Crystal record: Tl2MnSnBr6 (R-3)

The starting structure is a calculated one from the Alexandria database (agm004936488).

How was it computed?
PBEsol: plane-wave DFT (VASP), gave the structure
HSE06: hybrid DFT (VASP), relaxed for itself
PET-OMat-S: machine-learned potential, relaxed for itself

Computing times, on virtual CPUs of a shared Intel Xeon server
Method | k-points | One run
PBEsol (VASP) | 4×4×4 | not given
r2SCAN (VASP) | 4×4×4 | not given
MS0 (VASP) | 4×4×4 | not given
DD-r2SCANH (VASP) | 2×2×2 | not given
HSE06 (VASP) | 2×2×2 | not given
PET-OMat-S | n/a | under 1 s on 1 CPU
PBEsol+DMFT (w2dynamics) | 6×6×6 | 11 min on 8 CPUs
One run is the wall time to compute the 10-atom cell from scratch, at fixed geometry with those k-points, plus any analysis of its bands, orbitals and charges, which differs between methods. One run of DD-r2SCANH (VASP) leaves out the run for its permittivity. Semilocal runs correct the energies, forces and stresses of HSE06 (VASP) for a coarse k-mesh, and a single run's time leaves them out. DMFT's k-points and times are for primitive cells, which can have fewer atoms, and one run covers its bands and all the iterations of its loop.

Spin-orbit coupling is left out of the properties listed below, though the crystal holds Tl. The formation energy's elemental references include the Br2 molecule and antiferromagnetic fcc Mn. The HSE06 k-mesh is coarse, which can put its gap about 0.05 eV off. The spins were started parallel, and another order may lie lower.

What does the calculation predict?
Property | Method and value
Band gap (eV) | PBEsol gives 1.10, HSE06 gives 2.68
Formation energy (eV/atom) | PBEsol gives −0.875, HSE06 gives −1.046, PET-OMat-S gives −0.955
Spin moment per atom (μB) | PBEsol gives 0.50, HSE06 gives 0.50
Volume per atom (Å³) | PBEsol gives 31.84, HSE06 gives 34.01, PET-OMat-S gives 34.30

In PBEsol the valence edge is mainly Br p and Mn d; the conduction edge is mainly Mn d. Dynamical mean-field theory (PBEsol+DMFT in w2dynamics; U = 6.8 eV and J = 0.76 eV on Mn d; a static U of 3 eV on Br p) describes the paramagnet at 600 K. Such results depend on U and J, and a gap is typically 0.6 eV off. The paramagnet is an insulator, whose states are 14% Mn d just below the gap and 1% just above. It has a gap of about 2.5 eV and unscreened d moments of up to 4.8 μB.

What is known of its stability?
At 0 K, PET-OMat-S finds no imaginary vibration in a supercell of 80 atoms.

Where are the atoms?
The crystal is trigonal (R-3). Its primitive cell in extended XYZ format, in Å:
10
Lattice="3.878 2.239 6.1113 -3.878 2.239 6.1113 0 -4.478 6.1113" pbc="T T T"
Mn 0 0 0
Br 2.409 0.663 7.622
Br -2.409 -0.663 10.712
Br -1.779 1.755 7.622
Br 1.779 -1.755 10.712
Br -0.63 -2.418 7.622
Br 0.63 2.418 10.712
Sn 0 0 9.167
Tl 0 0 4.079
Tl 0 0 14.255